Relaxed structures: NbVP2

Biaxial strain was applied to NbVP2 in the (001) plane. Positive strain is tensile. Indices refer to the conventional cell of the ordered crystal (Imm2). On the tetragonal axes of the simpler crystal in which V and Nb aren't told apart, (001) is of the type {001}. The atoms and the rest of the lattice relaxed, so that the only stress is the imposed one.

NbVP2 (Imm2), -1.5% biaxial strain in the (001) plane, relaxed in PBE (ABINIT):
{"group": "Imm2", "cell": {"a": 3.196, "b": 3.238, "c": 11.215}, "sites": [["Nb", "2b", 0, 0.5, 0.2482], ["P", "2a", 0, 0, 0.0763], ["P", "2b", 0, 0.5, 0.8405], ["V", "2a", 0, 0, 0.5003]]}

NbVP2 (Imm2), -3% biaxial strain in the (001) plane, relaxed in PBE (ABINIT):
{"group": "Imm2", "cell": {"a": 3.147, "b": 3.188, "c": 11.402}, "sites": [["Nb", "2b", 0, 0.5, 0.2475], ["P", "2a", 0, 0, 0.0767], ["P", "2b", 0, 0.5, 0.8417], ["V", "2a", 0, 0, 0.4994]]}

NbVP2 (Imm2), -4.5% biaxial strain in the (001) plane, relaxed in PBE (ABINIT):
{"group": "Imm2", "cell": {"a": 3.098, "b": 3.139, "c": 11.608}, "sites": [["Nb", "2a", 0, 0, 0.2467], ["P", "2a", 0, 0, 0.8429], ["P", "2b", 0, 0.5, 0.0772], ["V", "2b", 0, 0.5, 0.4985]]}

NbVP2 (Imm2), -4.5% biaxial strain in the (001) plane, other dimensions held, relaxed in PBE (ABINIT):
{"group": "Imm2", "cell": {"a": 3.098, "b": 3.139, "c": 11.053}, "sites": [["Nb", "2a", 0, 0, 0.2475], ["P", "2a", 0, 0, 0.842], ["P", "2b", 0, 0.5, 0.0757], ["V", "2b", 0, 0.5, 0.5001]]}
